Relaxed structures: ThRh2Si2

Films of ThRh2Si2 with (100) faces were cut to different thicknesses. Each has the bulk's composition, and bare surfaces. The in-plane lattice was held at the bulk's, and all atoms relaxed.

The (100) surface of ThRh2Si2 (I4/mmm), 4.1 Å film, relaxed in r2SCAN:
10
Lattice="4.105 0 0 0 10.1156 0 0 0 15.0364" pbc="T T F"
Si 2.053 1.384 6.288
Si 2.053 8.731 6.288
Rh 0 2.448 6.598
Rh 0 7.667 6.598
Th 2.053 5.058 6.959
Th 0 0 8.077
Rh 2.053 2.609 8.438
Rh 2.053 7.506 8.438
Si 0 3.673 8.748
Si 0 6.442 8.748

The (100) surface of ThRh2Si2 (I4/mmm), 4.1 Å film, relaxed in PBEsol:
10
Lattice="4.0722 0 0 0 10.0796 0 0 0 15.0364" pbc="T T F"
Si 2.036 1.37 6.291
Si 2.036 8.709 6.291
Rh 0 2.467 6.598
Rh 0 7.612 6.598
Th 2.036 5.04 6.949
Th 0 0 8.087
Rh 2.036 2.573 8.439
Rh 2.036 7.507 8.439
Si 0 3.669 8.746
Si 0 6.41 8.746

The (100) surface of ThRh2Si2 (I4/mmm), 6.1 Å film, relaxed in r2SCAN:
15
Lattice="4.105 0 0 0 10.1156 0 0 0 17.0727" pbc="T T F"
Si 2.053 1.416 6.404
Si 2.053 8.7 6.404
Th 2.053 5.058 6.506
Rh 0 2.553 6.606
Rh 0 7.563 6.606
Th 0 0 8.536
Rh 2.053 2.585 8.536
Si 0 3.822 8.536
Si 0 6.294 8.536
Rh 2.053 7.53 8.536
Rh 0 2.553 10.467
Rh 0 7.563 10.467
Th 2.053 5.058 10.567
Si 2.053 1.416 10.668
Si 2.053 8.7 10.668

The (100) surface of ThRh2Si2 (I4/mmm), 6.1 Å film, relaxed in PBEsol:
15
Lattice="4.0722 0 0 0 10.0796 0 0 0 17.0727" pbc="T T F"
Si 2.036 1.349 6.427
Si 2.036 8.73 6.427
Rh 0 2.523 6.614
Th 2.036 5.04 6.555
Rh 0 7.557 6.614
Th 0 0 8.536
Rh 2.036 2.559 8.536
Si 0 3.809 8.536
Si 0 6.271 8.536
Rh 2.036 7.521 8.536
Rh 0 2.523 10.459
Th 2.036 5.04 10.518
Rh 0 7.557 10.459
Si 2.036 1.349 10.646
Si 2.036 8.73 10.646

The (100) surface of ThRh2Si2 (I4/mmm), 8.1 Å film, relaxed in r2SCAN:
20
Lattice="4.105 0 0 0 10.1156 0 0 0 19.1091" pbc="T T F"
Si 2.053 1.74 6.296
Si 2.053 8.375 6.296
Th 2.053 5.058 6.385
Rh 0 2.8 6.641
Rh 0 7.316 6.641
Th 0 0 8.11
Rh 2.053 2.648 8.56
Rh 2.053 7.467 8.56
Si 0 3.859 8.715
Si 0 6.257 8.715
Si 2.053 1.199 10.394
Si 2.053 8.917 10.394
Rh 0 2.41 10.549
Rh 0 7.706 10.549
Th 2.053 5.058 10.999
Rh 2.053 2.258 12.468
Rh 2.053 7.857 12.468
Th 0 0 12.724
Si 0 3.317 12.813
Si 0 6.798 12.813

The (100) surface of ThRh2Si2 (I4/mmm), 8.1 Å film, relaxed in PBEsol:
20
Lattice="4.0722 0 0 0 10.0796 0 0 0 19.1091" pbc="T T F"
Si 2.036 1.631 6.318
Si 2.036 8.448 6.318
Th 2.036 5.04 6.495
Rh 0 2.716 6.652
Rh 0 7.364 6.652
Th 0 0 8.187
Rh 2.036 2.612 8.561
Rh 2.036 7.467 8.561
Si 0 3.845 8.687
Si 0 6.235 8.687
Si 2.036 1.195 10.422
Si 2.036 8.885 10.422
Rh 0 2.428 10.548
Rh 0 7.652 10.548
Th 2.036 5.04 10.922
Rh 2.036 2.324 12.457
Rh 2.036 7.756 12.457
Th 0 0 12.614
Si 0 3.409 12.792
Si 0 6.671 12.792
